Relaxed structures: ZrSiSe

In ZrSiSe, one Se atom in 8 was replaced by P, S or I. All runs used one cell of 24 atoms, in which the atoms and the lattice relaxed.

ZrSiSe (P4/nmm), relaxed in PBEsol (Quantum ESPRESSO):
{"group": "P4/nmm", "origin": 2, "cell": {"a": 3.593, "c": 8.345}, "sites": [["Se", "2c", 0.25, 0.25, 0.1209], ["Si", "2b", 0.25, 0.75, 0.5], ["Zr", "2c", 0.25, 0.25, 0.7563]]}

P substituting for Se in ZrSiSe (P4/nmm), 1 in 8, relaxed in PBEsol (Quantum ESPRESSO):
{"group": "I4mm", "cell": {"a": 7.186, "c": 16.53}, "sites": [["P", "2a", 0, 0, 0.0642], ["Se", "2a", 0, 0, 0.5597], ["Se", "4b", 0, 0.5, 0.0602], ["Se", "8c", 0.2489, 0.2489, 0.9404], ["Si", "8d", 0, 0.2496, 0.25], ["Si", "8d", 0, 0.2501, 0.7495], ["Zr", "2a", 0, 0, 0.3797], ["Zr", "2a", 0, 0, 0.8804], ["Zr", "4b", 0, 0.5, 0.3795], ["Zr", "8c", 0.2459, 0.2459, 0.1193]]}

S substituting for Se in ZrSiSe (P4/nmm), 1 in 8, relaxed in PBEsol (Quantum ESPRESSO):
{"group": "I4mm", "cell": {"a": 7.163, "c": 16.643}, "sites": [["S", "2a", 0, 0, 0.0656], ["Se", "2a", 0, 0, 0.5605], ["Se", "4b", 0, 0.5, 0.0595], ["Se", "8c", 0.2488, 0.2488, 0.9402], ["Si", "8d", 0, 0.2497, 0.2503], ["Si", "8d", 0, 0.2499, 0.7491], ["Zr", "2a", 0, 0, 0.3794], ["Zr", "2a", 0, 0, 0.878], ["Zr", "4b", 0, 0.5, 0.378], ["Zr", "8c", 0.2465, 0.2465, 0.1208]]}

I substituting for Se in ZrSiSe (P4/nmm), 1 in 8, relaxed in PBEsol (Quantum ESPRESSO) (doubtful):
{"group": "I4mm", "cell": {"a": 7.104, "c": 18.421}, "sites": [["I", "2a", 0, 0, 0.0593], ["Se", "2a", 0, 0, 0.5736], ["Se", "4b", 0, 0.5, 0.0741], ["Se", "8c", 0.2482, 0.2482, 0.4263], ["Si", "8d", 0, 0.25, 0.7515], ["Si", "8d", 0, 0.2504, 0.2497], ["Zr", "2a", 0, 0, 0.3659], ["Zr", "2a", 0, 0, 0.8671], ["Zr", "4b", 0, 0.5, 0.3672], ["Zr", "8c", 0.2434, 0.2434, 0.6353]]}
